Relaxed structures: Ag3ZnAl6

Films of Ag3ZnAl6 with (10-10) faces were cut to different thicknesses. Each has the bulk's composition, and bare surfaces. Indices refer to the conventional cell of the ordered crystal (P-3m1). The in-plane lattice was held at the bulk's, and all atoms relaxed.

The (10-10) surface of Ag3ZnAl6 (P-3m1), 5.1 Å film, relaxed in PBEsol:
20
Lattice="2.9309 0 0 0 21.6701 0 0 0 17.2304" pbc="T T F"
Al 0 4.799 6.323
Ag 1.465 6.947 6.401
Al 0 2.352 7.058
Ag 1.465 0.203 7.287
Al 0 13.182 7.332
Al 0 8.901 7.367
Zn 1.465 11.052 7.423
Al 0 19.74 7.586
Ag 1.465 15.16 8.23
Al 0 17.334 8.438
Al 1.465 4.336 8.793
Ag 0 6.51 9
Al 1.465 1.93 9.645
Zn 0 10.618 9.807
Al 1.465 8.488 9.898
Al 1.465 12.769 9.864
Ag 0 21.467 9.943
Al 1.465 19.319 10.173
Ag 0 14.723 10.829
Al 1.465 16.871 10.908

The (10-10) surface of Ag3ZnAl6 (P-3m1), 5.1 Å film, relaxed in r2SCAN:
20
Lattice="2.9276 0 0 0 21.8493 0 0 0 17.2304" pbc="T T F"
Al 0 4.819 6.39
Ag 1.464 6.988 6.418
Al 0 2.376 7.132
Ag 1.464 0.197 7.247
Al 0 8.973 7.36
Zn 1.464 11.134 7.378
Al 0 13.271 7.369
Al 0 19.904 7.561
Ag 1.464 15.314 8.147
Al 0 17.5 8.4
Al 1.464 4.35 8.83
Ag 0 6.535 9.084
Al 1.464 1.946 9.67
Al 1.464 8.579 9.861
Zn 0 10.716 9.852
Al 1.464 12.876 9.87
Ag 0 21.653 9.984
Al 1.464 19.473 10.099
Ag 0 14.861 10.813
Al 1.464 17.03 10.841

The (10-10) surface of Ag3ZnAl6 (P-3m1), 7.6 Å film, relaxed in PBEsol:
30
Lattice="2.9309 0 0 0 21.6701 0 0 0 19.7687" pbc="T T F"
Al 0 19.929 6.573
Al 0 13.248 6.893
Ag 1.465 6.959 7.064
Al 0 4.794 7.242
Ag 1.465 0.314 7.325
Zn 1.465 11.15 7.447
Ag 1.465 15.344 7.589
Al 0 17.543 7.609
Al 0 9.013 7.816
Al 0 2.347 8.233
Al 1.465 19.615 9.006
Al 1.465 12.988 9.411
Al 1.465 4.393 9.637
Ag 0 6.608 9.601
Ag 0 0 9.884
Zn 0 10.835 9.884
Al 1.465 17.277 10.132
Ag 0 15.062 10.167
Al 1.465 8.682 10.358
Al 1.465 2.055 10.762
Al 0 19.323 11.535
Al 0 12.658 11.952
Al 0 4.127 12.16
Ag 1.465 6.326 12.179
Zn 1.465 10.52 12.322
Ag 1.465 21.356 12.444
Al 0 16.877 12.526
Ag 1.465 14.711 12.705
Al 0 8.422 12.876
Al 0 1.741 13.196

The (10-10) surface of Ag3ZnAl6 (P-3m1), 10.2 Å film, relaxed in PBEsol:
40
Lattice="2.9309 0 0 0 21.6701 0 0 0 22.3069" pbc="T T F"
Al 0 13.015 6.708
Al 0 19.618 6.69
Al 0 4.533 6.752
Ag 1.465 15.178 7.247
Ag 1.465 0.065 7.368
Ag 1.465 6.648 7.457
Zn 1.465 10.928 7.495
Al 0 2.194 8.04
Al 0 17.315 7.99
Al 0 8.791 8.071
Al 1.465 19.503 9.132
Al 1.465 4.351 9.188
Al 1.465 13 9.193
Ag 0 15.183 9.814
Ag 0 0.006 9.901
Ag 0 6.537 9.975
Zn 0 10.855 9.963
Al 1.465 17.313 10.625
Al 1.465 2.146 10.677
Al 1.465 8.713 10.666
Al 0 12.957 11.641
Al 0 19.524 11.63
Al 0 4.357 11.682
Zn 1.465 10.815 12.344
Ag 1.465 15.133 12.332
Ag 1.465 21.664 12.406
Ag 1.465 6.487 12.493
Al 0 8.67 13.114
Al 0 17.319 13.119
Al 0 2.167 13.175
Al 1.465 12.879 14.236
Al 1.465 4.355 14.317
Al 1.465 19.476 14.267
Zn 0 10.742 14.812
Ag 0 15.022 14.85
Ag 0 21.605 14.939
Ag 0 6.492 15.06
Al 1.465 2.052 15.617
Al 1.465 8.655 15.598
Al 1.465 17.137 15.555
